Relaxed structures: Li2Ge2Se3

In Li2Ge2Se3, every Se atom was replaced by S or Te. Each began in the structure of Li2Ge2Se3, and the atoms and the lattice relaxed within its symmetry.

Li2Ge2Se3 (C2/m), relaxed in HSE06 (VASP):
{"group": "C2/m", "cell": {"a": 13.394, "b": 4.108, "c": 6.712, "beta": 116.45}, "sites": [["Ge", "4i", 0.1103, 0.5, 0.8877], ["Li", "4i", 0.1849, 0, 0.3298], ["Se", "2a", 0, 0, 0], ["Se", "4i", 0.2216, 0, 0.7427]]}

Li2Ge2Se3 (C2/m), relaxed in r2SCAN (VASP):
{"group": "C2/m", "cell": {"a": 13.371, "b": 4.128, "c": 6.706, "beta": 117.61}, "sites": [["Ge", "4i", 0.1081, 0.5, 0.8851], ["Li", "4i", 0.1884, 0, 0.3313], ["Se", "2a", 0, 0, 0], ["Se", "4i", 0.2192, 0, 0.74]]}

Li2Ge2Se3 (C2/m), relaxed in MS2 (GPAW):
{"group": "C2/m", "cell": {"a": 13.284, "b": 4.103, "c": 6.683, "beta": 117.51}, "sites": [["Ge", "4i", 0.1074, 0.5, 0.8836], ["Li", "4i", 0.1889, 0, 0.3313], ["Se", "2a", 0, 0, 0], ["Se", "4i", 0.218, 0, 0.7409]]}

Li2Ge2S3 (C2/m), unstable to distortion according to a learned potential, relaxed in PBEsol (GPAW):
{"group": "C2/m", "cell": {"a": 12.65, "b": 3.898, "c": 6.312, "beta": 115.14}, "sites": [["Ge", "4i", 0.1084, 0.5, 0.8754], ["Li", "4i", 0.1796, 0, 0.3329], ["S", "2a", 0, 0, 0], ["S", "4i", 0.2283, 0, 0.7518]]}

Li2Ge2S3 (C2/m), unstable to distortion according to a learned potential, relaxed in r2SCAN (VASP):
{"group": "C2/m", "cell": {"a": 12.803, "b": 3.948, "c": 6.333, "beta": 116.56}, "sites": [["Ge", "4i", 0.1066, 0.5, 0.8758], ["Li", "4i", 0.1828, 0, 0.3307], ["S", "2a", 0, 0, 0], ["S", "4i", 0.2299, 0, 0.7505]]}

Li2Ge2S3 (C2/m), unstable to distortion according to a learned potential, relaxed in MS2 (GPAW):
{"group": "C2/m", "cell": {"a": 12.756, "b": 3.937, "c": 6.311, "beta": 116.75}, "sites": [["Ge", "4i", 0.1054, 0.5, 0.8719], ["Li", "4i", 0.1842, 0, 0.3314], ["S", "2a", 0, 0, 0], ["S", "4i", 0.2284, 0, 0.7508]]}

Li2Ge2Te3 (C2/m), relaxed in PBEsol (GPAW):
{"group": "C2/m", "cell": {"a": 14.139, "b": 4.305, "c": 7.262, "beta": 117.41}, "sites": [["Ge", "4i", 0.1154, 0.5, 0.905], ["Li", "4i", 0.1915, 0, 0.3346], ["Te", "2a", 0, 0, 0], ["Te", "4i", 0.2007, 0, 0.727]]}

Li2Ge2Te3 (C2/m), relaxed in r2SCAN (VASP):
{"group": "C2/m", "cell": {"a": 14.291, "b": 4.39, "c": 7.312, "beta": 118.85}, "sites": [["Ge", "4i", 0.1126, 0.5, 0.9016], ["Li", "4i", 0.196, 0, 0.3347], ["Te", "2a", 0, 0, 0], ["Te", "4i", 0.2018, 0, 0.7251]]}

Li2Ge2Te3 (C2/m), relaxed in MS2 (GPAW):
{"group": "C2/m", "cell": {"a": 14.098, "b": 4.325, "c": 7.266, "beta": 118.21}, "sites": [["Ge", "4i", 0.1132, 0.5, 0.9024], ["Li", "4i", 0.1943, 0, 0.3368], ["Te", "2a", 0, 0, 0], ["Te", "4i", 0.2009, 0, 0.7275]]}

Li2Ge2S3 (C2/m), held on the lattice of Li2Ge2Se3, relaxed in HSE06 (VASP):
{"group": "C2/m", "cell": {"a": 13.387, "b": 4.109, "c": 6.713, "beta": 116.53}, "sites": [["Ge", "4i", 0.1113, 0.5, 0.9091], ["Li", "4i", 0.1827, 0, 0.3256], ["S", "2a", 0, 0, 0], ["S", "4i", 0.2367, 0, 0.7485]]}

Li2Ge2S3 (C2/m), held on the lattice of Li2Ge2Se3, relaxed in PBEsol (GPAW):
{"group": "C2/m", "cell": {"a": 13.238, "b": 4.065, "c": 6.701, "beta": 115.87}, "sites": [["Ge", "4i", 0.1137, 0.5, 0.9035], ["Li", "4i", 0.1815, 0, 0.3267], ["S", "2a", 0, 0, 0], ["S", "4i", 0.2297, 0, 0.7492]]}

Li2Ge2S3 (C2/m), held on the lattice of Li2Ge2Se3, relaxed in r2SCAN (VASP):
{"group": "C2/m", "cell": {"a": 13.357, "b": 4.133, "c": 6.708, "beta": 117.97}, "sites": [["Ge", "4i", 0.1088, 0.5, 0.9073], ["Li", "4i", 0.1867, 0, 0.3266], ["S", "2a", 0, 0, 0], ["S", "4i", 0.2341, 0, 0.745]]}

Li2Ge2S3 (C2/m), held on the lattice of Li2Ge2Se3, relaxed in MS2 (GPAW):
{"group": "C2/m", "cell": {"a": 13.284, "b": 4.103, "c": 6.683, "beta": 117.53}, "sites": [["Ge", "4i", 0.1098, 0.5, 0.9014], ["Li", "4i", 0.1858, 0, 0.3271], ["S", "2a", 0, 0, 0], ["S", "4i", 0.2316, 0, 0.7468]]}
